Crystal record: ScCo2Ga3 (Cmcm)

The starting structure is a calculated one from the Alexandria database (agm002314801).

Method
We optimised the atoms and lattice with plane-wave r2SCAN in our DFT code, keeping the symmetry. For comparison we relaxed it with the hybrid HSE06 (our DFT code), PBEsol (our DFT code) and the machine-learned potential MACE-MPA-0.

Computing times, on virtual CPUs of a shared AMD EPYC server
Method | k-points | One run
r2SCAN (our DFT code) | 6×6×7 | 84 s on 1 CPU
PBEsol (our DFT code) | 6×6×7 | 58 s on 1 CPU
SCAN+rVV10 (VASP) | 6×6×7 | not given
r2SCAN (our DFT code, second run) | 6×6×7 | 71 s on 1 CPU
HISS (our DFT code) | 6×6×7 | 3.7 min on 8 CPUs
HSE06 (our DFT code) | 6×6×7 | 3.9 min on 8 CPUs
MACE-MPA-0 | n/a | under 1 s on 1 CPU
One run is the wall time to compute the 12-atom cell from scratch, at fixed geometry with those k-points, plus any analysis of its bands, orbitals and charges, which differs between methods.

The properties listed below are for a state with no moment on Co. HSE06 tends to make a metal's bands too wide and its moments too large, so a GGA is often nearer to measurement. The density of states is a broadened average over interpolated bands, and can be 20% or more from the value at the Fermi level itself.

Structure
The crystal is orthorhombic, Cmcm (No. 63), with a = 8.686 Å, b = 7.673 Å, c = 5.232 Å. Its sites are Sc 4c (0, 0.120, 1/4); Co 8e (0.271, 0, 0); Ga 4c (0, 0.497, 1/4), 8g (0.328, 0.273, 1/4).

Properties
Property | r2SCAN | HSE06 | PBEsol | MACE-MPA-0
Formation energy (eV/atom) | −0.362 | −0.249 | −0.465 | −0.419
Volume per atom (Å³) | 14.53 | 14.51 | 14.32 | 14.79
Bulk modulus (GPa) | 130 | n/a | 131 | 111
Density of states within 0.4 eV of E_F (states/eV per atom) | 0.52 | 0.35 | 0.57 | n/a
Shear modulus (GPa) | 56 | n/a | 55 | 45
Debye temperature from elasticity (K) | 383 | n/a | 381 | 347

It has no band gap in r2SCAN. It has none in HISS or HSE06 either.

Stability
At 0 K, PBEsol finds no imaginary vibration at the zone centre.